Relaxed structures: RhAgTe4

One point defect at a time was put into RhAgTe4: Te vacancy (4-fold site); Te vacancy (3-fold site). The perfect cell has 24 atoms. Its lattice was held, and the atoms relaxed.

A neutral Te vacancy (4-fold site) in RhAgTe4 (P2/m), 24-atom cell, relaxed in r2SCAN:
23
Lattice="-5.2328 0 7.4679 5.3616 0 7.5633 5.2972 8.1735 0.0477" pbc="T T T"
Te 1.15 2.009 1.341
Te 3.844 4.128 2.885
Te -1.718 0 3.323
Rh 0.013 2.021 3.729
Rh 5.31 6.152 3.777
Te 1.548 0 4.59
Te 1.522 4.073 4.602
Te -1.132 1.994 6.127
Te 4.201 2.081 6.149
Te 4.165 6.179 6.174
Ag 0.136 0 7.511
Ag 0.107 4.049 7.498
Ag 5.404 4.124 7.545
Te 1.334 2.023 8.93
Te 1.214 6.164 8.856
Te 6.631 6.15 8.977
Te -1.318 0 10.423
Te 3.908 4.045 10.401
Rh 0.051 2.151 11.238
Rh 5.348 6.022 11.286
Te 1.586 4.1 12.118
Te 4.265 6.093 13.665
Ag 0.131 0 14.937

A neutral Te vacancy (4-fold site) in RhAgTe4 (P2/m), 24-atom cell, relaxed in PBEsol:
23
Lattice="-5.0669 0 7.2397 5.1724 0 7.3188 5.1197 8.108 0.0395" pbc="T T T"
Te 1.216 1.998 1.296
Te 3.724 4.083 2.706
Te -1.734 0 3.171
Rh -0.005 2.005 3.611
Rh 5.115 6.103 3.65
Te 1.471 0 4.522
Te 1.452 4.031 4.531
Te -1.217 1.998 5.947
Te 3.964 2.039 5.959
Te 3.903 6.11 5.987
Ag 0.112 0 7.271
Ag 0.09 4.016 7.268
Ag 5.21 4.092 7.307
Te 1.399 1.996 8.648
Te 1.268 6.11 8.575
Te 6.519 6.112 8.688
Te -1.265 0 10.032
Te 3.776 4.025 9.985
Rh 0.057 2.108 10.887
Rh 5.176 6 10.927
Te 1.505 4.077 11.811
Te 4.016 6.069 13.238
Ag 0.128 0 14.472

A neutral Te vacancy (3-fold site) in RhAgTe4 (P2/m), 24-atom cell, relaxed in r2SCAN:
23
Lattice="-5.2328 0 7.4679 5.3616 0 7.5633 5.2972 8.1735 0.0477" pbc="T T T"
Te 1.216 2.13 1.373
Te -1.459 0.003 2.846
Te 3.838 4.084 2.893
Rh 0.033 2.03 3.76
Rh 5.327 6.13 3.771
Te 1.54 4.091 4.604
Te 6.803 8.161 4.696
Te 4.1 1.988 6.144
Te -1.198 2.098 6.096
Te 4.155 6.13 6.185
Ag -5.178 0.048 7.445
Ag 0.119 4.039 7.492
Ag 5.251 4.128 7.613
Ag 5.251 8.132 7.613
Te 1.28 1.957 8.889
Te 1.278 6.13 8.872
Te 3.951 4.124 10.46
Te 3.951 8.136 10.46
Rh 0.097 2.057 11.275
Rh 5.357 6.13 11.44
Te 1.57 4.1 12.164
Te 6.901 8.17 12.168
Te 4.245 6.13 13.75

A neutral Te vacancy (3-fold site) in RhAgTe4 (P2/m), 24-atom cell, relaxed in PBEsol:
23
Lattice="-5.0669 0 7.2397 5.1724 0 7.3188 5.1197 8.108 0.0395" pbc="T T T"
Te 1.268 2.096 1.325
Te -1.382 0.005 2.695
Te 3.737 4.048 2.734
Rh 0.033 2.016 3.651
Rh 5.156 6.081 3.664
Te 1.467 4.067 4.535
Te 6.562 8.103 4.669
Te -1.276 2.107 5.912
Te 3.844 1.947 5.952
Te 3.919 6.081 5.997
Ag -5.025 0.019 7.221
Ag 0.095 4.035 7.261
Ag 5.089 4.084 7.359
Ag 5.089 8.078 7.359
Te 1.321 1.958 8.604
Te 1.353 6.081 8.61
Te 3.82 4.082 10.009
Te 3.82 8.08 10.009
Rh 0.086 2.038 10.93
Rh 5.178 6.081 11.015
Te 1.495 4.059 11.909
Te 6.64 8.095 11.854
Te 3.967 6.081 13.254
